Mg2PdIn (F-43m)

The starting structure is that of Li2PdIn (F-43m), with Li replaced by Mg.

We optimised the atoms and lattice with plane-wave r2SCAN in VASP, keeping the symmetry. For comparison we relaxed it with the machine-learned potential MACE-MPA-0.

Computing times, on virtual CPUs of a shared server
Method | k-points | One run
r2SCAN (VASP) | 11×11×11 | not given
r2SCAN (GPAW) | 11×11×11 | 4.3 min on 6 CPUs
r2SCAN+SOC (VASP) | 11×11×11 | not given
MACE-MPA-0 | n/a | under 1 s on 1 CPU
One run is the wall time to compute the 4-atom cell from scratch, at fixed geometry with those k-points, plus any analysis of its bands, orbitals and charges, which differs between methods.

A machine-learned potential finds that this structure, once disturbed, distorts and gains at least 58 meV per atom. The density of states is a broadened average over interpolated bands, and can be 20% or more from the value at the Fermi level itself. The Fermi velocity is from interpolated bands, which at times puts it 10 to 20% too low.

The crystal is cubic (F-43m). Its primitive cell in extended XYZ format, in Å:
4
Lattice="0 3.3152 3.3152 3.3152 0 3.3152 3.3152 3.3152 0" pbc="T T T"
Mg 3.315 3.315 3.315
Mg 4.973 4.973 4.973
Pd 0 0 0
In 1.658 1.658 1.658

Method | Formation energy (eV/atom) | Volume per atom (Å³) | Density of states at E_F (states/eV per atom) | Mean Fermi velocity (10⁵ m/s)
r2SCAN | −0.403 | 18.22 | 0.23 | 11.7
MACE-MPA-0 | −0.357 | 18.56 | n/a | n/a

It has no band gap in r2SCAN.

At 0 K, MACE-MPA-0 finds almost no stiffness against one strain.